Relaxed structures: Li2O

Hydrostatic pressure was applied to Li2O. The atoms and the lattice relaxed at each pressure.

Li2O (Fm-3m), at 1.5 GPa, relaxed in r2SCAN (VASP):
{"group": "Fm-3m", "cell": {"a": 4.548}, "sites": [["Li", "8c", 0.25, 0.25, 0.25], ["O", "4a", 0, 0, 0]]}

Li2O (Fm-3m), at 1.5 GPa, relaxed in PBE (GPAW):
{"group": "Fm-3m", "cell": {"a": 4.646}, "sites": [["Li", "8c", 0.25, 0.25, 0.25], ["O", "4a", 0, 0, 0]]}

Li2O (Fm-3m), at 3 GPa, relaxed in r2SCAN (VASP):
{"group": "Fm-3m", "cell": {"a": 4.526}, "sites": [["Li", "8c", 0.25, 0.25, 0.25], ["O", "4a", 0, 0, 0]]}

Li2O (Fm-3m), at 3 GPa, relaxed in PBE (GPAW):
{"group": "Fm-3m", "cell": {"a": 4.621}, "sites": [["Li", "8c", 0.25, 0.25, 0.25], ["O", "4a", 0, 0, 0]]}

Li2O (Fm-3m), at 4.5 GPa, relaxed in r2SCAN (VASP):
{"group": "Fm-3m", "cell": {"a": 4.506}, "sites": [["Li", "8c", 0.25, 0.25, 0.25], ["O", "4a", 0, 0, 0]]}

Li2O (Fm-3m), at 4.5 GPa, relaxed in PBE (GPAW):
{"group": "Fm-3m", "cell": {"a": 4.597}, "sites": [["Li", "8c", 0.25, 0.25, 0.25], ["O", "4a", 0, 0, 0]]}

Li2O (Fm-3m), at 6 GPa, relaxed in r2SCAN (VASP):
{"group": "Fm-3m", "cell": {"a": 4.488}, "sites": [["Li", "8c", 0.25, 0.25, 0.25], ["O", "4a", 0, 0, 0]]}

Li2O (Fm-3m), at 6 GPa, relaxed in PBE (GPAW):
{"group": "Fm-3m", "cell": {"a": 4.574}, "sites": [["Li", "8c", 0.25, 0.25, 0.25], ["O", "4a", 0, 0, 0]]}
